Relaxed structures: FeZn2Al6

Biaxial strain was applied to FeZn2Al6 in the (0001) plane. Positive strain is tensile. Indices refer to the conventional cell of the ordered crystal (P-62m). The atoms and the rest of the lattice relaxed, so that the only stress is the imposed one.

FeZn2Al6 (P-62m), relaxed in PBEsol (VASP):
{"group": "P-62m", "cell": {"a": 7.079, "c": 3.041}, "sites": [["Al", "3f", 0, 0.3645, 0], ["Al", "3g", 0, 0.7328, 0.5], ["Fe", "1a", 0, 0, 0], ["Zn", "2d", "1/3", "2/3", 0.5]]}

FeZn2Al6 (P-62m), -1% biaxial strain in the (0001) plane, relaxed in r2SCAN (VASP):
{"group": "P-62m", "cell": {"a": 7.019, "c": 3.03}, "sites": [["Al", "3f", 0, 0.3642, 0], ["Al", "3g", 0, 0.7318, 0.5], ["Fe", "1a", 0, 0, 0], ["Zn", "2d", "1/3", "2/3", 0.5]]}

FeZn2Al6 (P-62m), -1% biaxial strain in the (0001) plane, relaxed in PBEsol (VASP):
{"group": "P-62m", "cell": {"a": 7.009, "c": 3.07}, "sites": [["Al", "3f", 0, 0.3652, 0], ["Al", "3g", 0, 0.733, 0.5], ["Fe", "1a", 0, 0, 0], ["Zn", "2d", "1/3", "2/3", 0.5]]}

FeZn2Al6 (P-62m), -0.5% biaxial strain in the (0001) plane, relaxed in r2SCAN (VASP):
{"group": "P-62m", "cell": {"a": 7.054, "c": 3.018}, "sites": [["Al", "3f", 0, 0.3639, 0], ["Al", "3g", 0, 0.7318, 0.5], ["Fe", "1a", 0, 0, 0], ["Zn", "2d", "1/3", "2/3", 0.5]]}

FeZn2Al6 (P-62m), -0.5% biaxial strain in the (0001) plane, relaxed in PBEsol (VASP):
{"group": "P-62m", "cell": {"a": 7.044, "c": 3.055}, "sites": [["Al", "3f", 0, 0.3648, 0], ["Al", "3g", 0, 0.7329, 0.5], ["Fe", "1a", 0, 0, 0], ["Zn", "2d", "1/3", "2/3", 0.5]]}

FeZn2Al6 (P-62m), +0.5% biaxial strain in the (0001) plane, relaxed in r2SCAN (VASP):
{"group": "P-62m", "cell": {"a": 7.125, "c": 2.997}, "sites": [["Al", "3f", 0, 0.3633, 0], ["Al", "3g", 0, 0.7319, 0.5], ["Fe", "1a", 0, 0, 0], ["Zn", "2d", "1/3", "2/3", 0.5]]}

FeZn2Al6 (P-62m), +0.5% biaxial strain in the (0001) plane, relaxed in PBEsol (VASP):
{"group": "P-62m", "cell": {"a": 7.115, "c": 3.028}, "sites": [["Al", "3f", 0, 0.3642, 0], ["Al", "3g", 0, 0.7329, 0.5], ["Fe", "1a", 0, 0, 0], ["Zn", "2d", "1/3", "2/3", 0.5]]}

FeZn2Al6 (P-62m), +1% biaxial strain in the (0001) plane, relaxed in r2SCAN (VASP):
{"group": "P-62m", "cell": {"a": 7.161, "c": 2.987}, "sites": [["Al", "3f", 0, 0.363, 0], ["Al", "3g", 0, 0.7321, 0.5], ["Fe", "1a", 0, 0, 0], ["Zn", "2d", "1/3", "2/3", 0.5]]}

FeZn2Al6 (P-62m), +1% biaxial strain in the (0001) plane, relaxed in PBEsol (VASP):
{"group": "P-62m", "cell": {"a": 7.15, "c": 3.017}, "sites": [["Al", "3f", 0, 0.364, 0], ["Al", "3g", 0, 0.733, 0.5], ["Fe", "1a", 0, 0, 0], ["Zn", "2d", "1/3", "2/3", 0.5]]}

FeZn2Al6 (P-62m), +1% biaxial strain in the (0001) plane, other dimensions held, relaxed in r2SCAN (VASP):
{"group": "P-62m", "cell": {"a": 7.161, "c": 3.007}, "sites": [["Al", "3f", 0, 0.3628, 0], ["Al", "3g", 0, 0.7326, 0.5], ["Fe", "1a", 0, 0, 0], ["Zn", "2d", "1/3", "2/3", 0.5]]}

FeZn2Al6 (P-62m), +1% biaxial strain in the (0001) plane, other dimensions held, relaxed in PBEsol (VASP):
{"group": "P-62m", "cell": {"a": 7.15, "c": 3.041}, "sites": [["Al", "3f", 0, 0.3638, 0], ["Al", "3g", 0, 0.7336, 0.5], ["Fe", "1a", 0, 0, 0], ["Zn", "2d", "1/3", "2/3", 0.5]]}
